Relaxed structures: TiMoSe2Te2

One point defect at a time was put into TiMoSe2Te2: Ti vacancy; Mo vacancy; Te vacancy. The perfect cell has 24 atoms. Its lattice was held, and the atoms relaxed.

TiMoSe2Te2 (P-6m2), relaxed in rev-vdW-DF2 (Quantum ESPRESSO):
{"group": "P-6m2", "cell": {"a": 3.46, "c": 13.605}, "sites": [["Mo", "1a", 0, 0, 0], ["Se", "2h", "1/3", "2/3", 0.1193], ["Te", "2g", 0, 0, 0.361], ["Ti", "1d", "1/3", "2/3", 0.5]]}

A neutral Ti vacancy in TiMoSe2Te2 (P-6m2), 24-atom cell, relaxed in rev-vdW-DF2 (Quantum ESPRESSO):
{"group": "P-6m2", "cell": {"a": 6.92, "c": 13.605}, "sites": [["Mo", "1c", "1/3", "2/3", 0], ["Mo", "3j", 0.3337, 0.1668, 0], ["Se", "2g", 0, 0, 0.119], ["Se", "6n", 0.0004, 0.5002, 0.1194], ["Te", "2h", "1/3", "2/3", 0.3639], ["Te", "6n", 0.3336, 0.1668, 0.3587], ["Ti", "3k", 0.5028, 0.0056, 0.5]]}

A neutral Mo vacancy in TiMoSe2Te2 (P-6m2), 24-atom cell, relaxed in rev-vdW-DF2 (Quantum ESPRESSO):
{"group": "P-6m2", "cell": {"a": 6.92, "c": 13.605}, "sites": [["Mo", "3j", 0.0077, 0.5038, 0], ["Se", "2i", "2/3", "1/3", 0.1174], ["Se", "6n", 0.1707, 0.3415, 0.1181], ["Te", "2g", 0, 0, 0.3607], ["Te", "6n", 0.5001, 0.0002, 0.3598], ["Ti", "1f", "2/3", "1/3", 0.5], ["Ti", "3k", 0.167, 0.334, 0.5]]}

A neutral Te vacancy in TiMoSe2Te2 (P-6m2), 24-atom cell, relaxed in rev-vdW-DF2 (Quantum ESPRESSO):
{"group": "P3m1", "cell": {"a": 6.92, "c": 13.605}, "sites": [["Mo", "1b", "1/3", "2/3", 0.0006], ["Mo", "3d", 0.3337, 0.1668, 0.0005], ["Se", "1a", 0, 0, 0.1196], ["Se", "1a", 0, 0, 0.8817], ["Se", "3d", 0.0003, 0.5002, 0.1198], ["Se", "3d", 0.0008, 0.5004, 0.8811], ["Te", "1b", "1/3", "2/3", 0.5951], ["Te", "3d", 0.3264, 0.1632, 0.6482], ["Te", "3d", 0.3319, 0.166, 0.3587], ["Ti", "1a", 0, 0, 0.5019], ["Ti", "3d", 0.5282, 0.0564, 0.5052]]}
